Relaxed structures: Fe2Ni

In Fe2Ni, every Ni atom was replaced by Pd or Pt. Each began in the structure of Fe2Ni, and the atoms and the lattice relaxed within its symmetry.

Fe2Ni (P-3m1), spin-polarized, unstable to distortion according to a learned potential, relaxed in PBEsol (VASP):
{"group": "P-3m1", "cell": {"a": 3.968, "c": 4.867}, "sites": [["Fe", "1a", 0, 0, 0], ["Fe", "1b", 0, 0, 0.5], ["Fe", "2d", "1/3", "2/3", 0.8391], ["Ni", "2d", "1/3", "2/3", 0.341]]}

Fe2Ni (P-3m1), spin-polarized, unstable to distortion according to a learned potential, relaxed in r2SCAN (our DFT code):
{"group": "P-3m1", "cell": {"a": 4.029, "c": 4.941}, "sites": [["Fe", "1a", 0, 0, 0], ["Fe", "1b", 0, 0, 0.5], ["Fe", "2d", "1/3", "2/3", 0.8394], ["Ni", "2d", "1/3", "2/3", 0.3445]]}

Fe2Ni (P-3m1), spin-polarized, unstable to distortion according to a learned potential, relaxed in HSE06 (our DFT code):
{"group": "P-3m1", "cell": {"a": 4.09, "c": 5.041}, "sites": [["Fe", "1a", 0, 0, 0], ["Fe", "1b", 0, 0, 0.5], ["Fe", "2d", "1/3", "2/3", 0.8393], ["Ni", "2d", "1/3", "2/3", 0.3434]]}

Fe2Ni (P-3m1), spin-polarized, unstable to distortion according to a learned potential, relaxed in HSE12 (our DFT code) (doubtful):
{"group": "P-3m1", "cell": {"a": 4.139, "c": 5.023}, "sites": [["Fe", "1a", 0, 0, 0], ["Fe", "1b", 0, 0, 0.5], ["Fe", "2d", "1/3", "2/3", 0.8373], ["Ni", "2d", "1/3", "2/3", 0.3354]]}

Fe2Pd (P-3m1), spin-polarized, unstable to distortion according to a learned potential, relaxed in PBEsol (VASP):
{"group": "P-3m1", "cell": {"a": 4.15, "c": 5.122}, "sites": [["Fe", "1a", 0, 0, 0], ["Fe", "1b", 0, 0, 0.5], ["Fe", "2d", "1/3", "2/3", 0.8554], ["Pd", "2d", "1/3", "2/3", 0.345]]}

Fe2Pd (P-3m1), spin-polarized, unstable to distortion according to a learned potential, relaxed in r2SCAN (our DFT code):
{"group": "P-3m1", "cell": {"a": 4.204, "c": 5.218}, "sites": [["Fe", "1a", 0, 0, 0], ["Fe", "1b", 0, 0, 0.5], ["Fe", "2d", "1/3", "2/3", 0.8488], ["Pd", "2d", "1/3", "2/3", 0.342]]}

Fe2Pd (P-3m1), spin-polarized, unstable to distortion according to a learned potential, relaxed in HSE06 (our DFT code):
{"group": "P-3m1", "cell": {"a": 4.242, "c": 5.338}, "sites": [["Fe", "1a", 0, 0, 0], ["Fe", "1b", 0, 0, 0.5], ["Fe", "2d", "1/3", "2/3", 0.8439], ["Pd", "2d", "1/3", "2/3", 0.3398]]}

Fe2Pd (P-3m1), spin-polarized, unstable to distortion according to a learned potential, relaxed in HSE12 (our DFT code):
{"group": "P-3m1", "cell": {"a": 4.248, "c": 5.365}, "sites": [["Fe", "1a", 0, 0, 0], ["Fe", "1b", 0, 0, 0.5], ["Fe", "2d", "1/3", "2/3", 0.8429], ["Pd", "2d", "1/3", "2/3", 0.339]]}

Fe2Pt (P-3m1), spin-polarized, unstable to distortion according to a learned potential, relaxed in PBEsol (VASP):
{"group": "P-3m1", "cell": {"a": 4.172, "c": 5.126}, "sites": [["Fe", "1a", 0, 0, 0], ["Fe", "1b", 0, 0, 0.5], ["Fe", "2d", "1/3", "2/3", 0.8511], ["Pt", "2d", "1/3", "2/3", 0.3407]]}

Fe2Pt (P-3m1), spin-polarized, unstable to distortion according to a learned potential, relaxed in r2SCAN (our DFT code):
{"group": "P-3m1", "cell": {"a": 4.222, "c": 5.222}, "sites": [["Fe", "1a", 0, 0, 0], ["Fe", "1b", 0, 0, 0.5], ["Fe", "2d", "1/3", "2/3", 0.8463], ["Pt", "2d", "1/3", "2/3", 0.3381]]}

Fe2Pt (P-3m1), spin-polarized, unstable to distortion according to a learned potential, relaxed in HSE06 (our DFT code):
{"group": "P-3m1", "cell": {"a": 4.252, "c": 5.316}, "sites": [["Fe", "1a", 0, 0, 0], ["Fe", "1b", 0, 0, 0.5], ["Fe", "2d", "1/3", "2/3", 0.8447], ["Pt", "2d", "1/3", "2/3", 0.3382]]}

Fe2Pt (P-3m1), spin-polarized, unstable to distortion according to a learned potential, relaxed in HSE12 (our DFT code):
{"group": "P-3m1", "cell": {"a": 4.265, "c": 5.317}, "sites": [["Fe", "1a", 0, 0, 0], ["Fe", "1b", 0, 0, 0.5], ["Fe", "2d", "1/3", "2/3", 0.8441], ["Pt", "2d", "1/3", "2/3", 0.3385]]}

Fe2Pd (P-3m1), held on the lattice of Fe2Ni, spin-polarized, relaxed in PBEsol (VASP):
{"group": "P-3m1", "cell": {"a": 3.968, "c": 4.867}, "sites": [["Fe", "1a", 0, 0, 0], ["Fe", "1b", 0, 0, 0.5], ["Fe", "2d", "1/3", "2/3", 0.8548], ["Pd", "2d", "1/3", "2/3", 0.3449]]}

Fe2Pd (P-3m1), held on the lattice of Fe2Ni, spin-polarized, relaxed in r2SCAN (our DFT code):
{"group": "P-3m1", "cell": {"a": 4.029, "c": 4.941}, "sites": [["Fe", "1a", 0, 0, 0], ["Fe", "1b", 0, 0, 0.5], ["Fe", "2d", "1/3", "2/3", 0.8506], ["Pd", "2d", "1/3", "2/3", 0.3426]]}

Fe2Pd (P-3m1), held on the lattice of Fe2Ni, spin-polarized, relaxed in HSE06 (our DFT code):
{"group": "P-3m1", "cell": {"a": 4.089, "c": 5.04}, "sites": [["Fe", "1a", 0, 0, 0], ["Fe", "1b", 0, 0, 0.5], ["Fe", "2d", "1/3", "2/3", 0.8461], ["Pd", "2d", "1/3", "2/3", 0.3422]]}

Fe2Pd (P-3m1), held on the lattice of Fe2Ni, spin-polarized, relaxed in HSE12 (our DFT code):
{"group": "P-3m1", "cell": {"a": 4.139, "c": 5.023}, "sites": [["Fe", "1a", 0, 0, 0], ["Fe", "1b", 0, 0, 0.5], ["Fe", "2d", "1/3", "2/3", 0.8451], ["Pd", "2d", "1/3", "2/3", 0.3419]]}
